Relaxed structures: NbW2

Films of NbW2 with (001) faces were cut to different thicknesses. Each has the bulk's composition, and bare surfaces. The in-plane lattice was held at the bulk's, and all atoms relaxed.

The (001) surface of NbW2 (I4/mmm), 4.8 Å film, relaxed in PBE (VASP):
3
Lattice="3.2151 0 0 0 3.2151 0 0 0 16.294" pbc="T T F"
W 0 0 6.726
Nb 1.608 1.608 8.147
W 0 0 9.568

The (001) surface of NbW2 (I4/mmm), 9.7 Å film, relaxed in PBE (VASP):
6
Lattice="3.2151 0 0 0 3.2151 0 0 0 21.1363" pbc="T T F"
W 0 0 6.714
Nb 1.608 1.608 8.128
W 0 0 9.8
W 1.608 1.608 11.336
Nb 0 0 13.008
W 1.608 1.608 14.423

The (001) surface of NbW2 (I4/mmm), 14.5 Å film, relaxed in PBE (VASP):
9
Lattice="3.2151 0 0 0 3.2151 0 0 0 25.9785" pbc="T T F"
W 0 0 6.71
Nb 1.608 1.608 8.124
W 0 0 9.806
W 1.608 1.608 11.352
Nb 0 0 12.989
W 1.608 1.608 14.627
W 0 0 16.173
Nb 1.608 1.608 17.854
W 0 0 19.269

The (001) surface of NbW2 (I4/mmm), 19.4 Å film, relaxed in PBE (VASP):
12
Lattice="3.2151 0 0 0 3.2151 0 0 0 30.8208" pbc="T T F"
W 0 0 6.694
Nb 1.608 1.608 8.112
W 0 0 9.788
W 1.608 1.608 11.346
Nb 0 0 12.976
W 1.608 1.608 14.639
W 0 0 16.181
Nb 1.608 1.608 17.845
W 0 0 19.474
W 1.608 1.608 21.033
Nb 0 0 22.708
W 1.608 1.608 24.127
